Relaxed structures: Sc2GaN3

Hydrostatic pressure was applied to Sc2GaN3. The atoms and the lattice relaxed at each pressure.

Sc2GaN3 (I4/mmm), relaxed in HSE06 (VASP):
{"group": "I4/mmm", "cell": {"a": 3.14, "c": 13.161}, "sites": [["Ga", "2a", 0, 0, 0], ["N", "2b", 0, 0, 0.5], ["N", "4e", 0, 0, 0.163], ["Sc", "4e", 0, 0, 0.3374]]}

Sc2GaN3 (I4/mmm), at 3 GPa, relaxed in HSE06 (VASP):
{"group": "I4/mmm", "cell": {"a": 3.125, "c": 13.107}, "sites": [["Ga", "2a", 0, 0, 0], ["N", "2b", 0, 0, 0.5], ["N", "4e", 0, 0, 0.1631], ["Sc", "4e", 0, 0, 0.3372]]}

Sc2GaN3 (I4/mmm), at 3 GPa, relaxed in PBEsol (VASP):
{"group": "I4/mmm", "cell": {"a": 3.112, "c": 13.091}, "sites": [["Ga", "2a", 0, 0, 0], ["N", "2b", 0, 0, 0.5], ["N", "4e", 0, 0, 0.1641], ["Sc", "4e", 0, 0, 0.3366]]}

Sc2GaN3 (I4/mmm), at 3 GPa, relaxed in r2SCAN (VASP):
{"group": "I4/mmm", "cell": {"a": 3.133, "c": 13.14}, "sites": [["Ga", "2a", 0, 0, 0], ["N", "2b", 0, 0, 0.5], ["N", "4e", 0, 0, 0.1631], ["Sc", "4e", 0, 0, 0.3371]]}

Sc2GaN3 (I4/mmm), at 6 GPa, relaxed in HSE06 (VASP):
{"group": "I4/mmm", "cell": {"a": 3.111, "c": 13.055}, "sites": [["Ga", "2a", 0, 0, 0], ["N", "2b", 0, 0, 0.5], ["N", "4e", 0, 0, 0.1632], ["Sc", "4e", 0, 0, 0.337]]}

Sc2GaN3 (I4/mmm), at 6 GPa, relaxed in PBEsol (VASP):
{"group": "I4/mmm", "cell": {"a": 3.098, "c": 13.037}, "sites": [["Ga", "2a", 0, 0, 0], ["N", "2b", 0, 0, 0.5], ["N", "4e", 0, 0, 0.1641], ["Sc", "4e", 0, 0, 0.3364]]}

Sc2GaN3 (I4/mmm), at 6 GPa, relaxed in r2SCAN (VASP):
{"group": "I4/mmm", "cell": {"a": 3.119, "c": 13.087}, "sites": [["Ga", "2a", 0, 0, 0], ["N", "2b", 0, 0, 0.5], ["N", "4e", 0, 0, 0.1632], ["Sc", "4e", 0, 0, 0.337]]}

Sc2GaN3 (I4/mmm), at 9 GPa, relaxed in HSE06 (VASP):
{"group": "I4/mmm", "cell": {"a": 3.098, "c": 13.005}, "sites": [["Ga", "2a", 0, 0, 0], ["N", "2b", 0, 0, 0.5], ["N", "4e", 0, 0, 0.1633], ["Sc", "4e", 0, 0, 0.3369]]}

Sc2GaN3 (I4/mmm), at 9 GPa, relaxed in PBEsol (VASP):
{"group": "I4/mmm", "cell": {"a": 3.085, "c": 12.986}, "sites": [["Ga", "2a", 0, 0, 0], ["N", "2b", 0, 0, 0.5], ["N", "4e", 0, 0, 0.1642], ["Sc", "4e", 0, 0, 0.3363]]}

Sc2GaN3 (I4/mmm), at 9 GPa, relaxed in r2SCAN (VASP):
{"group": "I4/mmm", "cell": {"a": 3.106, "c": 13.038}, "sites": [["Ga", "2a", 0, 0, 0], ["N", "2b", 0, 0, 0.5], ["N", "4e", 0, 0, 0.1633], ["Sc", "4e", 0, 0, 0.3368]]}
